Relaxed structures: TiNbCo4Al2

A uniaxial stress strained TiNbCo4Al2 along [001]. Positive strain is tensile. Indices refer to the conventional cell of the ordered crystal (Pmm2). On the tetragonal axes of the simpler crystal in which Al and Co aren't told apart, [001] is of the type <001>. The atoms and the rest of the lattice relaxed, so that the only stress is the imposed one.

TiNbCo4Al2 (Pmm2), -2% uniaxial strain along [001], relaxed in PBEsol (VASP):
{"group": "Pmm2", "cell": {"a": 3.684, "b": 3.867, "c": 7.009}, "sites": [["Al", "1b", 0, 0.5, 0.2715], ["Al", "1d", 0.5, 0.5, 0.9811], ["Co", "1b", 0, 0.5, 0.7508], ["Co", "1c", 0.5, 0, 0.2356], ["Co", "1c", 0.5, 0, 0.7364], ["Co", "1d", 0.5, 0.5, 0.5112], ["Nb", "1a", 0, 0, 0.991], ["Ti", "1a", 0, 0, 0.5222]]}

TiNbCo4Al2 (Pmm2), -1% uniaxial strain along [001], relaxed in PBEsol (VASP):
{"group": "Pmm2", "cell": {"a": 3.666, "b": 3.854, "c": 7.081}, "sites": [["Al", "1b", 0, 0.5, 0.2711], ["Al", "1d", 0.5, 0.5, 0.9813], ["Co", "1b", 0, 0.5, 0.7506], ["Co", "1c", 0.5, 0, 0.2361], ["Co", "1c", 0.5, 0, 0.7365], ["Co", "1d", 0.5, 0.5, 0.5116], ["Nb", "1a", 0, 0, 0.9905], ["Ti", "1a", 0, 0, 0.5224]]}

TiNbCo4Al2 (Pmm2), +1% uniaxial strain along [001], relaxed in PBEsol (VASP):
{"group": "Pmm2", "cell": {"a": 3.63, "b": 3.832, "c": 7.224}, "sites": [["Al", "1b", 0, 0.5, 0.2704], ["Al", "1d", 0.5, 0.5, 0.9815], ["Co", "1b", 0, 0.5, 0.75], ["Co", "1c", 0.5, 0, 0.2371], ["Co", "1c", 0.5, 0, 0.7368], ["Co", "1d", 0.5, 0.5, 0.5122], ["Nb", "1a", 0, 0, 0.9893], ["Ti", "1a", 0, 0, 0.5226]]}

TiNbCo4Al2 (Pmm2), +2% uniaxial strain along [001], relaxed in PBEsol (VASP):
{"group": "Pmm2", "cell": {"a": 3.612, "b": 3.823, "c": 7.295}, "sites": [["Al", "1b", 0, 0.5, 0.27], ["Al", "1d", 0.5, 0.5, 0.9817], ["Co", "1b", 0, 0.5, 0.7497], ["Co", "1c", 0.5, 0, 0.2376], ["Co", "1c", 0.5, 0, 0.7371], ["Co", "1d", 0.5, 0.5, 0.5126], ["Nb", "1a", 0, 0, 0.9886], ["Ti", "1a", 0, 0, 0.5227]]}

TiNbCo4Al2 (Pmm2), +2% uniaxial strain along [001], other dimensions held, relaxed in PBEsol (VASP):
{"group": "Pmm2", "cell": {"a": 3.648, "b": 3.842, "c": 7.295}, "sites": [["Al", "1b", 0, 0.5, 0.2705], ["Al", "1d", 0.5, 0.5, 0.9811], ["Co", "1b", 0, 0.5, 0.7507], ["Co", "1c", 0.5, 0, 0.2357], ["Co", "1c", 0.5, 0, 0.7368], ["Co", "1d", 0.5, 0.5, 0.5128], ["Nb", "1a", 0, 0, 0.9887], ["Ti", "1a", 0, 0, 0.5237]]}
